Relaxed structures: Ca3AuAl3Ge2

In Ca3AuAl3Ge2, one Al atom in 9 was replaced by Zn, Tl or Pb. All runs used one cell of 27 atoms, in which the atoms and the lattice relaxed.

Ca3AuAl3Ge2 (P31m), relaxed in HSE06:
{"group": "P31m", "cell": {"a": 7.003, "c": 4.385}, "sites": [["Al", "3c", 0, 0.7619, 0.5001], ["Au", "1a", 0, 0, 0.0001], ["Ca", "3c", 0, 0.4272, 0.9999], ["Ge", "2b", "1/3", "2/3", 0.5]]}

Zn substituting for Al in Ca3AuAl3Ge2 (P31m), 1 in 9, relaxed in r2SCAN:
27
Lattice="-6.9765 0.009 -4.3839 3.4804 6.0463 -4.3839 3.4958 -6.0548 -4.3834" pbc="T T T"
Al -0.825 -1.383 -10.959
Al 1.61 0.023 -10.959
Zn -0.851 1.474 -10.964
Ca -2 -3.461 -8.765
Ca 1.497 -2.592 -8.764
Ca -2.964 0.017 -8.777
Ca 3.998 0.001 -8.765
Ca 1.467 2.575 -8.777
Ca -1.989 3.445 -8.798
Au 0.02 -0.035 -8.732
Ge -0.002 -4.032 -6.57
Ge -3.465 -1.994 -6.579
Ge 3.493 -2.015 -6.57
Al -0.828 -1.437 -6.569
Al 1.658 -0.002 -6.569
Al -0.834 1.445 -6.58
Ge -3.486 2.033 -6.576
Ge 3.459 2.004 -6.579
Ge -0.017 4.035 -6.576
Ca 1.505 -2.608 -4.357
Ca -2.99 0.005 -4.377
Au 0.002 -0.004 -4.379
Ca 1.49 2.592 -4.377
Al -0.832 -1.457 -2.199
Al 1.678 -0.008 -2.199
Al -0.822 1.424 -2.183
Au 0.023 -0.039 -0.038

Zn substituting for Al in Ca3AuAl3Ge2 (P31m), 1 in 9, relaxed in PBEsol:
27
Lattice="-6.9333 0.0071 -4.3478 3.4605 6.0079 -4.3478 3.4725 -6.0145 -4.3474" pbc="T T T"
Al -0.827 -1.378 -10.869
Al 1.606 0.027 -10.869
Zn -0.847 1.467 -10.872
Ca -1.987 -3.439 -8.694
Ca 1.487 -2.576 -8.693
Ca -2.948 0.015 -8.702
Au 0.018 -0.031 -8.661
Ca 3.972 0.002 -8.694
Ca 1.461 2.56 -8.702
Ca -1.975 3.421 -8.723
Ge -0.001 -4.006 -6.517
Ge -3.447 -1.991 -6.525
Ge 3.469 -2.002 -6.517
Al -0.826 -1.435 -6.515
Al 1.656 -0.003 -6.515
Al -0.831 1.44 -6.525
Ge -3.466 2.021 -6.523
Ge 3.447 1.99 -6.525
Ge -0.017 4.012 -6.523
Ca 1.497 -2.592 -4.322
Ca -2.973 0.004 -4.343
Au 0.002 -0.004 -4.344
Ca 1.483 2.577 -4.343
Al -0.829 -1.453 -2.181
Al 1.673 -0.008 -2.181
Al -0.821 1.422 -2.167
Au 0.021 -0.036 -0.036

Zn substituting for Al in Ca3AuAl3Ge2 (P31m), 1 in 9, relaxed in HSE06:
27
Lattice="-6.988 0.011 -4.3931 3.4844 6.0573 -4.3931 3.5031 -6.0676 -4.3925" pbc="T T T"
Al -0.827 -1.396 -10.981
Al 1.623 0.018 -10.981
Zn -0.853 1.478 -10.987
Ca -1.998 -3.463 -8.784
Ca 1.503 -2.604 -8.78
Ca -2.975 0.018 -8.794
Ca 3.998 -0.001 -8.784
Ca 1.472 2.585 -8.794
Ca -1.993 3.452 -8.815
Au 0.022 -0.038 -8.747
Ge 0 -4.041 -6.583
Ge -3.468 -1.992 -6.593
Ge 3.499 -2.02 -6.583
Al -0.829 -1.443 -6.583
Al 1.664 -0.004 -6.583
Al -0.84 1.454 -6.597
Ge -3.493 2.04 -6.59
Ge 3.459 2.008 -6.593
Ge -0.02 4.045 -6.59
Ca 1.508 -2.612 -4.369
Ca -2.999 0.008 -4.387
Au 0.001 -0.002 -4.388
Ca 1.493 2.601 -4.387
Al -0.836 -1.463 -2.204
Al 1.685 -0.007 -2.204
Al -0.827 1.432 -2.184
Au 0.024 -0.042 -0.042

Tl substituting for Al in Ca3AuAl3Ge2 (P31m), 1 in 9, relaxed in r2SCAN:
27
Lattice="-7.0271 0.0363 -4.4009 3.4821 6.1038 -4.4009 3.5455 -6.1409 -4.4018" pbc="T T T"
Al -0.776 -1.489 -10.996
Al 1.678 -0.072 -10.996
Tl -0.881 1.526 -11.023
Ca -1.99 -3.5 -8.791
Ca 1.529 -2.648 -8.788
Ca -2.967 0.04 -8.841
Ca 4.026 -0.026 -8.791
Ca 1.449 2.59 -8.841
Ca -2.039 3.532 -8.818
Au 0.065 -0.113 -8.719
Ge 0.017 -4.093 -6.587
Ge 3.536 -2.061 -6.587
Ge -3.461 -1.868 -6.61
Al -0.825 -1.434 -6.58
Al 1.655 -0.003 -6.58
Al -0.841 1.457 -6.592
Ge -3.503 2.044 -6.606
Ge 3.348 2.063 -6.61
Ge -0.018 4.056 -6.606
Ca 1.491 -2.583 -4.399
Ca -3.002 0.032 -4.372
Au -0.003 0.005 -4.393
Ca 1.473 2.616 -4.372
Al -0.863 -1.453 -2.227
Al 1.69 0.021 -2.227
Al -0.832 1.441 -2.196
Au 0.052 -0.089 -0.101

Tl substituting for Al in Ca3AuAl3Ge2 (P31m), 1 in 9, relaxed in PBEsol:
27
Lattice="-6.9818 0.0376 -4.3663 3.4583 6.0652 -4.3663 3.5238 -6.1035 -4.3669" pbc="T T T"
Al -0.778 -1.482 -10.91
Al 1.672 -0.067 -10.91
Tl -0.878 1.52 -10.934
Ca -2.951 0.042 -8.77
Ca 1.439 2.577 -8.77
Ca -1.976 -3.475 -8.723
Ca 1.522 -2.637 -8.722
Au 0.065 -0.112 -8.654
Ca 3.997 -0.027 -8.723
Ca -2.026 3.509 -8.746
Ge -3.439 -1.857 -6.558
Ge -3.482 2.032 -6.554
Ge 3.328 2.05 -6.558
Ge -0.019 4.031 -6.554
Ge 0.017 -4.065 -6.535
Ge 3.512 -2.048 -6.535
Al -0.818 -1.44 -6.527
Al 1.656 -0.012 -6.527
Al -0.836 1.447 -6.545
Ca 1.482 -2.567 -4.362
Au -0.003 0.006 -4.359
Ca -2.985 0.033 -4.338
Ca 1.464 2.601 -4.338
Al -0.857 -1.446 -2.21
Al 1.681 0.019 -2.21
Al -0.833 1.443 -2.174
Au 0.05 -0.087 -0.095

Tl substituting for Al in Ca3AuAl3Ge2 (P31m), 1 in 9, relaxed in HSE06:
27
Lattice="-7.034 0.0355 -4.4091 3.4863 6.1093 -4.4091 3.5482 -6.1457 -4.4099" pbc="T T T"
Al -0.78 -1.493 -11.016
Al 1.683 -0.071 -11.016
Tl -0.88 1.525 -11.042
Ca -2.979 0.038 -8.854
Ca 1.457 2.599 -8.854
Ca -1.989 -3.497 -8.809
Ca 1.532 -2.654 -8.806
Ca 4.023 -0.026 -8.809
Ca -2.04 3.534 -8.831
Au 0.062 -0.107 -8.738
Ge 0.017 -4.096 -6.601
Ge 3.539 -2.063 -6.601
Ge -3.467 -1.878 -6.621
Al -0.826 -1.442 -6.594
Al 1.662 -0.006 -6.594
Al -0.843 1.461 -6.604
Ge -3.506 2.044 -6.619
Ge 3.36 2.064 -6.621
Ge -0.017 4.058 -6.619
Ca 1.493 -2.587 -4.409
Ca -3.009 0.03 -4.381
Au -0.003 0.005 -4.403
Ca 1.478 2.621 -4.381
Al -0.865 -1.457 -2.229
Al 1.694 0.021 -2.229
Al -0.836 1.448 -2.2
Au 0.047 -0.082 -0.098

Pb substituting for Al in Ca3AuAl3Ge2 (P31m), 1 in 9, relaxed in r2SCAN:
27
Lattice="-7.0536 0.0491 -4.4114 3.4843 6.1332 -4.4114 3.5677 -6.1794 -4.4086" pbc="T T T"
Pb -0.888 1.538 -11.051
Al -0.767 -1.529 -11.015
Al 1.707 -0.1 -11.015
Ca -2.969 0.051 -8.86
Ca 1.441 2.597 -8.86
Ca -1.993 -3.515 -8.813
Ca 1.541 -2.669 -8.799
Ca 4.04 -0.032 -8.813
Ca -2.064 3.574 -8.82
Au 0.083 -0.143 -8.728
Ge 0.013 -4.117 -6.597
Ge 3.558 -2.07 -6.597
Ge -3.478 -1.844 -6.626
Al -0.828 -1.434 -6.587
Al 1.656 0 -6.587
Al -0.841 1.457 -6.596
Ge -3.521 2.054 -6.622
Ge 3.336 2.09 -6.626
Ge -0.018 4.077 -6.622
Ca 1.481 -2.565 -4.433
Ca -3.008 0.044 -4.379
Au -0.008 0.014 -4.398
Ca 1.466 2.627 -4.379
Al -0.87 -1.445 -2.24
Al 1.686 0.031 -2.24
Al -0.839 1.453 -2.206
Au 0.061 -0.106 -0.118

Pb substituting for Al in Ca3AuAl3Ge2 (P31m), 1 in 9, relaxed in PBEsol:
27
Lattice="-7.005 0.0508 -4.3762 3.4586 6.0919 -4.3762 3.5453 -6.1406 -4.3743" pbc="T T T"
Pb -0.883 1.53 -10.963
Al -0.766 -1.52 -10.928
Al 1.699 -0.096 -10.928
Ca -2.951 0.052 -8.789
Ca 1.43 2.582 -8.789
Ca -1.977 -3.49 -8.744
Ca 1.533 -2.656 -8.735
Au 0.081 -0.139 -8.663
Ca 4.011 -0.033 -8.744
Ca -2.049 3.549 -8.749
Ge -3.453 -1.831 -6.573
Al -0.835 1.446 -6.552
Ge -3.497 2.039 -6.569
Ge 3.312 2.075 -6.573
Ge -0.017 4.048 -6.569
Ge 0.016 -4.087 -6.545
Ge 3.532 -2.057 -6.545
Al -0.819 -1.441 -6.534
Al 1.658 -0.011 -6.534
Ca 1.471 -2.548 -4.393
Au -0.009 0.015 -4.366
Ca -2.989 0.045 -4.343
Ca 1.456 2.611 -4.343
Al -0.865 -1.437 -2.223
Al 1.677 0.03 -2.223
Al -0.84 1.455 -2.183
Au 0.059 -0.103 -0.108

Pb substituting for Al in Ca3AuAl3Ge2 (P31m), 1 in 9, relaxed in HSE06:
27
Lattice="-7.0639 0.0478 -4.422 3.4905 6.1415 -4.422 3.5713 -6.1856 -4.4186" pbc="T T T"
Pb -0.888 1.538 -11.075
Al -0.768 -1.533 -11.04
Al 1.712 -0.101 -11.04
Ca -2.982 0.048 -8.878
Ca 1.449 2.607 -8.878
Ca -1.993 -3.513 -8.835
Ca 1.545 -2.675 -8.822
Ca 4.039 -0.03 -8.835
Ca -2.066 3.579 -8.837
Au 0.078 -0.136 -8.747
Ge 0.011 -4.12 -6.613
Ge 3.563 -2.07 -6.613
Ge -3.488 -1.858 -6.64
Al -0.83 -1.443 -6.603
Al 1.665 -0.003 -6.603
Al -0.844 1.462 -6.613
Ge -3.526 2.054 -6.639
Ge 3.353 2.092 -6.64
Ge -0.016 4.08 -6.639
Ca 1.483 -2.569 -4.445
Ca -3.018 0.042 -4.39
Au -0.009 0.016 -4.41
Ca 1.473 2.635 -4.39
Al -0.873 -1.449 -2.245
Al 1.691 0.031 -2.245
Al -0.844 1.462 -2.211
Au 0.056 -0.096 -0.117
